Relaxed structures: Sc6Al2CO

In Sc6Al2CO, one Al atom in 8 was replaced by Si, Zn or Ga. All runs used one cell of 40 atoms, in which the atoms and the lattice relaxed.

Sc6Al2CO (Fm-3m), relaxed in SG4 (VASP):
{"group": "Fm-3m", "cell": {"a": 8.817}, "sites": [["Al", "8c", 0.25, 0.25, 0.25], ["C", "4a", 0, 0, 0], ["O", "4b", 0, 0, 0.5], ["Sc", "24e", 0, 0, 0.2491]]}

Sc6Al2CO (Fm-3m), relaxed in r2SCAN+D3(BJ)+SOC (our DFT code):
{"group": "Fm-3m", "cell": {"a": 8.823}, "sites": [["Al", "8c", 0.25, 0.25, 0.25], ["C", "4a", 0, 0, 0], ["O", "4b", 0, 0, 0.5], ["Sc", "24e", 0, 0, 0.2492]]}

Sc6Al2CO (Fm-3m), relaxed in HSE06 (our DFT code):
{"group": "Fm-3m", "cell": {"a": 8.86}, "sites": [["Al", "8c", 0.25, 0.25, 0.25], ["C", "4a", 0, 0, 0], ["O", "4b", 0, 0, 0.5], ["Sc", "24e", 0, 0, 0.2488]]}

Si substituting for Al in Sc6Al2CO (Fm-3m), 1 in 8, relaxed in r2SCAN (our DFT code):
{"group": "P-43m", "cell": {"a": 8.848}, "sites": [["Al", "1b", 0.5, 0.5, 0.5], ["Al", "3c", 0, 0.5, 0.5], ["Al", "3d", 0, 0, 0.5], ["C", "4e", 0.2496, 0.2496, 0.2496], ["O", "4e", 0.2496, 0.2496, 0.7504], ["Sc", "12i", 0.001, 0.2482, 0.2482], ["Sc", "12i", 0.2498, 0.2498, 0.4991], ["Si", "1a", 0, 0, 0]]}

Si substituting for Al in Sc6Al2CO (Fm-3m), 1 in 8, relaxed in PBEsol (our DFT code):
{"group": "P-43m", "cell": {"a": 8.778}, "sites": [["Al", "1b", 0.5, 0.5, 0.5], ["Al", "3c", 0, 0.5, 0.5], ["Al", "3d", 0, 0, 0.5], ["C", "4e", 0.2497, 0.2497, 0.2497], ["O", "4e", 0.2498, 0.2498, 0.7502], ["Sc", "12i", 0.0007, 0.2477, 0.2477], ["Sc", "12i", 0.2497, 0.2497, 0.4993], ["Si", "1a", 0, 0, 0]]}

Si substituting for Al in Sc6Al2CO (Fm-3m), 1 in 8, relaxed in SG4 (VASP):
{"group": "P-43m", "cell": {"a": 8.795}, "sites": [["Al", "1b", 0.5, 0.5, 0.5], ["Al", "3c", 0, 0.5, 0.5], ["Al", "3d", 0, 0, 0.5], ["C", "4e", 0.2497, 0.2497, 0.2497], ["O", "4e", 0.2498, 0.2498, 0.7502], ["Sc", "12i", 0.0008, 0.2477, 0.2477], ["Sc", "12i", 0.2498, 0.2498, 0.4991], ["Si", "1a", 0, 0, 0]]}

Si substituting for Al in Sc6Al2CO (Fm-3m), 1 in 8, relaxed in r2SCAN+D3(BJ)+SOC (our DFT code):
{"group": "P-43m", "cell": {"a": 8.802}, "sites": [["Al", "1b", 0.5, 0.5, 0.5], ["Al", "3c", 0, 0.5, 0.5], ["Al", "3d", 0, 0, 0.5], ["C", "4e", 0.2496, 0.2496, 0.2496], ["O", "4e", 0.2497, 0.2497, 0.7503], ["Sc", "12i", 0.0008, 0.2481, 0.2481], ["Sc", "12i", 0.2498, 0.2498, 0.4992], ["Si", "1a", 0, 0, 0]]}

Si substituting for Al in Sc6Al2CO (Fm-3m), 1 in 8, relaxed in HSE06 (our DFT code):
{"group": "P-43m", "cell": {"a": 8.838}, "sites": [["Al", "1b", 0.5, 0.5, 0.5], ["Al", "3c", 0, 0.5, 0.5], ["Al", "3d", 0, 0, 0.5], ["C", "4e", 0.2496, 0.2496, 0.2496], ["O", "4e", 0.2496, 0.2496, 0.7504], ["Sc", "12i", 0.0012, 0.2476, 0.2476], ["Sc", "12i", 0.2502, 0.2502, 0.4987], ["Si", "1a", 0, 0, 0]]}

Zn substituting for Al in Sc6Al2CO (Fm-3m), 1 in 8, relaxed in r2SCAN (our DFT code):
{"group": "P-43m", "cell": {"a": 8.864}, "sites": [["Al", "1b", 0.5, 0.5, 0.5], ["Al", "3c", 0, 0.5, 0.5], ["Al", "3d", 0, 0, 0.5], ["C", "4e", 0.2503, 0.2503, 0.2503], ["O", "4e", 0.2495, 0.2495, 0.7506], ["Sc", "12i", 0.0012, 0.2493, 0.2493], ["Sc", "12i", 0.2493, 0.2493, 0.4993], ["Zn", "1a", 0, 0, 0]]}

Zn substituting for Al in Sc6Al2CO (Fm-3m), 1 in 8, relaxed in PBEsol (our DFT code):
{"group": "P-43m", "cell": {"a": 8.795}, "sites": [["Al", "1b", 0.5, 0.5, 0.5], ["Al", "3c", 0, 0.5, 0.5], ["Al", "3d", 0, 0, 0.5], ["C", "4e", 0.2504, 0.2504, 0.2504], ["O", "4e", 0.2494, 0.2494, 0.7506], ["Sc", "12i", 0.0011, 0.2491, 0.2491], ["Sc", "12i", 0.2494, 0.2494, 0.4996], ["Zn", "1a", 0, 0, 0]]}

Zn substituting for Al in Sc6Al2CO (Fm-3m), 1 in 8, relaxed in SG4 (VASP):
{"group": "P-43m", "cell": {"a": 8.813}, "sites": [["Al", "1b", 0.5, 0.5, 0.5], ["Al", "3c", 0, 0.5, 0.5], ["Al", "3d", 0, 0, 0.5], ["C", "4e", 0.2503, 0.2503, 0.2503], ["O", "4e", 0.2494, 0.2494, 0.7506], ["Sc", "12i", 0.0012, 0.2491, 0.2491], ["Sc", "12i", 0.2495, 0.2495, 0.4994], ["Zn", "1a", 0, 0, 0]]}

Zn substituting for Al in Sc6Al2CO (Fm-3m), 1 in 8, relaxed in r2SCAN+D3(BJ)+SOC (our DFT code):
{"group": "P-43m", "cell": {"a": 8.818}, "sites": [["Al", "1b", 0.5, 0.5, 0.5], ["Al", "3c", 0, 0.5, 0.5], ["Al", "3d", 0, 0, 0.5], ["C", "4e", 0.2503, 0.2503, 0.2503], ["O", "4e", 0.2494, 0.2494, 0.7506], ["Sc", "12i", 0.0011, 0.2492, 0.2492], ["Sc", "12i", 0.2493, 0.2493, 0.4995], ["Zn", "1a", 0, 0, 0]]}

Zn substituting for Al in Sc6Al2CO (Fm-3m), 1 in 8, relaxed in HSE06 (our DFT code):
{"group": "P-43m", "cell": {"a": 8.858}, "sites": [["Al", "1b", 0.5, 0.5, 0.5], ["Al", "3c", 0, 0.5, 0.5], ["Al", "3d", 0, 0, 0.5], ["C", "4e", 0.2504, 0.2504, 0.2504], ["O", "4e", 0.2495, 0.2495, 0.7505], ["Sc", "12i", 0.0015, 0.2498, 0.2498], ["Sc", "12i", 0.249, 0.249, 0.499], ["Zn", "1a", 0, 0, 0]]}

Ga substituting for Al in Sc6Al2CO (Fm-3m), 1 in 8, relaxed in r2SCAN (our DFT code):
{"group": "P-43m", "cell": {"a": 8.86}, "sites": [["Al", "1b", 0.5, 0.5, 0.5], ["Al", "3c", 0, 0.5, 0.5], ["Al", "3d", 0, 0, 0.5], ["C", "4e", 0.25, 0.25, 0.25], ["Ga", "1a", 0, 0, 0], ["O", "4e", 0.2496, 0.2496, 0.7504], ["Sc", "12i", 0.0011, 0.2496, 0.2496], ["Sc", "12i", 0.2495, 0.2495, 0.4992]]}

Ga substituting for Al in Sc6Al2CO (Fm-3m), 1 in 8, relaxed in PBEsol (our DFT code):
{"group": "P-43m", "cell": {"a": 8.791}, "sites": [["Al", "1b", 0.5, 0.5, 0.5], ["Al", "3c", 0, 0.5, 0.5], ["Al", "3d", 0, 0, 0.5], ["C", "4e", 0.25, 0.25, 0.25], ["Ga", "1a", 0, 0, 0], ["O", "4e", 0.2497, 0.2497, 0.7503], ["Sc", "12i", 0.0009, 0.2493, 0.2493], ["Sc", "12i", 0.2496, 0.2496, 0.4994]]}

Ga substituting for Al in Sc6Al2CO (Fm-3m), 1 in 8, relaxed in SG4 (VASP):
{"group": "P-43m", "cell": {"a": 8.809}, "sites": [["Al", "1b", 0.5, 0.5, 0.5], ["Al", "3c", 0, 0.5, 0.5], ["Al", "3d", 0, 0, 0.5], ["C", "4e", 0.25, 0.25, 0.25], ["Ga", "1a", 0, 0, 0], ["O", "4e", 0.2497, 0.2497, 0.7503], ["Sc", "12i", 0.001, 0.2493, 0.2493], ["Sc", "12i", 0.2496, 0.2496, 0.4992]]}

Ga substituting for Al in Sc6Al2CO (Fm-3m), 1 in 8, relaxed in r2SCAN+D3(BJ)+SOC (our DFT code):
{"group": "P-43m", "cell": {"a": 8.815}, "sites": [["Al", "1b", 0.5, 0.5, 0.5], ["Al", "3c", 0, 0.5, 0.5], ["Al", "3d", 0, 0, 0.5], ["C", "4e", 0.25, 0.25, 0.25], ["Ga", "1a", 0, 0, 0], ["O", "4e", 0.2496, 0.2496, 0.7504], ["Sc", "12i", 0.001, 0.2496, 0.2496], ["Sc", "12i", 0.2495, 0.2495, 0.4993]]}

Ga substituting for Al in Sc6Al2CO (Fm-3m), 1 in 8, relaxed in HSE06 (our DFT code):
{"group": "P-43m", "cell": {"a": 8.852}, "sites": [["Al", "1b", 0.5, 0.5, 0.5], ["Al", "3c", 0, 0.5, 0.5], ["Al", "3d", 0, 0, 0.5], ["C", "4e", 0.25, 0.25, 0.25], ["Ga", "1a", 0, 0, 0], ["O", "4e", 0.2496, 0.2496, 0.7504], ["Sc", "12i", 0.0014, 0.25, 0.25], ["Sc", "12i", 0.2492, 0.2492, 0.4989]]}
